CaY2As2 (P4/mbm)

The starting structure is a calculated one from the Alexandria database (agm002966486).

Our DFT code relaxed the cell in r2SCAN, with our DFT code's soft PAW datasets, plane waves to 500 eV, Gaussian smearing of 0.1 eV. That geometry also served for v2-sregTM (VASP). A copy was also relaxed with PBEsol (our DFT code) and the machine-learned potential PET-OMAD-S.

Computing times, on virtual CPUs of a shared AMD EPYC server
Method | k-points | One run
r2SCAN (our DFT code) | 4×4×8 | 63 s on 1 CPU
r2SCAN (VASP) | 4×4×8 | not given
PBEsol (our DFT code) | 4×4×8 | 42 s on 1 CPU
v2-sregTM (VASP) | 4×4×8 | not given
r2SCAN+D3(BJ) (our DFT code) | 4×4×8 | 40 s on 1 CPU
sX-LDA (VASP) | 2×2×4 | not given
HSE06 (our DFT code) | 2×2×4 | 98 s on 1 CPU
PET-OMAD-S | n/a | under 1 s on 1 CPU
One run is the wall time to compute the 10-atom cell from scratch, at fixed geometry with those k-points, plus any analysis of its bands, orbitals and charges, which differs between methods.

v2-sregTM is a simplified and regularised form of Tao and Mo's meta-GGA. The density of states is a broadened average over interpolated bands, and can be 20% or more from the value at the Fermi level itself.

The crystal is tetragonal (P4/mbm). Its primitive cell in fractional coordinates:
a, b, c = 7.847, 7.847, 3.98 Å; α, β, γ = 90°, 90°, 90°
Ca 0 0 0
Ca 0.5 0.5 0
As 0.3489 0.8489 0
As 0.6511 0.1511 0
As 0.1511 0.3489 0
As 0.8489 0.6511 0
Y 0.1548 0.6548 0.5
Y 0.8452 0.3452 0.5
Y 0.3452 0.1548 0.5
Y 0.6548 0.8452 0.5

Formation energy (eV/atom): r2SCAN gives −1.360, PBEsol gives −1.215, PET-OMAD-S gives −1.208
Volume per atom (Å³): r2SCAN gives 24.50, PBEsol gives 23.59, PET-OMAD-S gives 23.61
Bulk modulus (GPa): PBEsol gives 71, PET-OMAD-S gives 70
Density of states at E_F (states/eV per atom): r2SCAN gives 0.22, PBEsol gives 0.29, v2-sregTM gives 0.28
Shear modulus (GPa): PBEsol gives 49, PET-OMAD-S gives 50
Debye temperature from elasticity (K): PBEsol gives 354, PET-OMAD-S gives 357
Highest phonon at Γ (cm⁻¹): PBEsol gives 222, PET-OMAD-S gives 220

It has no band gap in r2SCAN, and the states at the Fermi level are mainly Y d.

At 0 K, PBEsol finds no imaginary vibration at the zone centre.